LuScS2BrCl (Pmm2)

LuScS2BrCl was modelled from LuScS2Br2 (Pmm2) by replacing 50% of the Br by Cl in an ordered pattern.

Method
r2SCAN+D3(BJ): meta-GGA DFT (our DFT code), gave the structure
HSE06+D3: hybrid DFT (VASP), relaxed for itself
rVV10: plane-wave DFT (our DFT code), relaxed for itself

Computing times, on virtual CPUs of a shared AMD EPYC server
Method | k-points | One run
r2SCAN+D3(BJ) (our DFT code) | 6×5×3 | 37 s on 1 CPU
r2SCAN+D3(BJ) (VASP) | 6×5×3 | not given
rVV10 (our DFT code) | 6×5×3 | 20 s on 1 CPU
r2SCAN (VASP) | 6×5×3 | not given
TASK (GPAW) | 6×5×3 | not given
HSE06+D3 (VASP) | 4×3×2 | not given
DD-RSH-CAM (VASP) | 4×3×2 | not given
One run is the wall time to compute the 6-atom cell from scratch, at fixed geometry with those k-points, plus any analysis of its bands, orbitals and charges, which differs between methods. One run of DD-RSH-CAM (VASP) leaves out the run for its permittivity. Semilocal runs correct the energies, forces and stresses of HSE06+D3 (VASP) for a coarse k-mesh, and a single run's time leaves them out.

The formation energy's elemental references include the Br2 molecule and the S8 molecule. HSE06+D3 (VASP): In tests on layered crystals, this functional mostly had a layer's own lattice within 1%, but put the layers 2 to 3% too far apart. The HSE06+D3 k-mesh is coarse, which can put its gap about 0.05 eV off.

Structure
The crystal is orthorhombic (Pmm2). Its primitive cell in POSCAR format:
LuScS2BrCl
1.0
3.7979 0 0
0 5.1748 0
0 0 7.7384
S Sc Cl Br Lu
2 1 1 1 1
Direct
0 0.5 0.0367
0.5 0 0.2294
0.5 0.5 0.2651
0 0.5 0.4788
0.5 0 0.7362
0 0 0.9893

Lu has 2 Br at 2.73 and 4 S at 2.61 to 2.66 Å; Sc has 2 Cl at 2.52 and 4 S at 2.59 to 2.60 Å.

Stability
At 0 K, r2SCAN+D3(BJ) finds no imaginary vibration at the zone centre.

Properties
Band gap (eV): r2SCAN+D3(BJ) gives 2.45, HSE06+D3 gives 3.30, rVV10 gives 2.02
Formation energy (eV/atom): r2SCAN+D3(BJ) gives −2.376, rVV10 gives −2.168
Volume per atom (Å³): r2SCAN+D3(BJ) gives 25.35, HSE06+D3 gives 26.54, rVV10 gives 25.66
Bulk modulus (GPa): rVV10 gives 31
Harmonic-mean electron mass (m_e): r2SCAN+D3(BJ) gives 1.563, rVV10 gives 1.585
Shear modulus (GPa): rVV10 gives 20

In r2SCAN+D3(BJ) the gap is indirect; the valence edge is mainly S p; the conduction edge is mainly Sc d. Local-orbital rev-vdW-DF2 in the program CP2K has no result, as it failed a test of convergence.